Relaxed structures: CsLaSTe

In CsLaSTe, every S atom was replaced by O or Se. Each began in the structure of CsLaSTe, and the atoms and the lattice relaxed within its symmetry.

CsLaOTe (R3m), relaxed in PBEsol (GPAW):
{"group": "R3m", "cell": {"a": 4.077, "c": 24.266}, "sites": [["Cs", "3a", 0, 0, 0.9963], ["La", "3a", 0, 0, 0.5247], ["O", "3a", 0, 0, 0.2258], ["Te", "3a", 0, 0, 0.7708]]}

CsLaOTe (R3m), relaxed in r2SCAN (VASP):
{"group": "R3m", "cell": {"a": 4.134, "c": 24.56}, "sites": [["Cs", "3a", 0, 0, 0.0045], ["La", "3a", 0, 0, 0.4755], ["O", "3a", 0, 0, 0.7738], ["Te", "3a", 0, 0, 0.2286]]}

CsLaSeTe (R3m), held on the lattice of CsLaSTe, relaxed in HSE06 (VASP):
{"group": "R3m", "cell": {"a": 4.516, "c": 25.577}, "sites": [["Cs", "3a", 0, 0, 0.001], ["La", "3a", 0, 0, 0.5099], ["Se", "3a", 0, 0, 0.2361], ["Te", "3a", 0, 0, 0.7707]]}

CsLaSeTe (R3m), held on the lattice of CsLaSTe, relaxed in PBEsol (GPAW):
{"group": "R3m", "cell": {"a": 4.463, "c": 25.187}, "sites": [["Cs", "3a", 0, 0, 0.9992], ["La", "3a", 0, 0, 0.49], ["Se", "3a", 0, 0, 0.7634], ["Te", "3a", 0, 0, 0.2298]]}

CsLaSeTe (R3m), held on the lattice of CsLaSTe, relaxed in r2SCAN (VASP):
{"group": "R3m", "cell": {"a": 4.527, "c": 25.648}, "sites": [["Cs", "3a", 0, 0, 0.0007], ["La", "3a", 0, 0, 0.51], ["Se", "3a", 0, 0, 0.2361], ["Te", "3a", 0, 0, 0.7708]]}
